Relaxed structures: ZrTa2C3

The amount of B in ZrTa2C3 was varied, by putting it in place of one C atom (next to 6 Ta) in cells of 24 and 12 atoms. In each cell the atoms and the lattice relaxed.

B substituting for C (next to 6 Ta) in ZrTa2C3 (P-3m1), 8.33% B, relaxed in PBE (GPAW):
{"group": "P-3m1", "cell": {"a": 6.441, "c": 7.9}, "sites": [["B", "1b", 0, 0, 0.5], ["C", "2d", "1/3", "2/3", 0.1762], ["C", "3f", 0, 0.5, 0.5], ["C", "6i", 0.167, 0.334, 0.8231], ["Ta", "2d", "1/3", "2/3", 0.6617], ["Ta", "6i", 0.1678, 0.3356, 0.3373], ["Zr", "1a", 0, 0, 0], ["Zr", "3e", 0, 0.5, 0]]}

B substituting for C (next to 6 Ta) in ZrTa2C3 (P-3m1), 16.7% B, relaxed in PBE (GPAW):
12
Lattice="1.6135 -2.7946 0 1.6135 2.7946 0 0 0 15.8463" pbc="T T T"
C 1.613 -0.932 1.363
Ta 1.613 0.932 2.636
B 0 0 3.962
Ta 1.613 -0.932 5.287
C 1.613 0.932 6.56
Zr 0 0 7.95
C 1.613 -0.932 9.35
Ta 1.613 0.932 10.614
C 0 0 11.885
Ta 1.613 -0.932 13.155
C 1.613 0.932 14.42
Zr 0 0 15.82
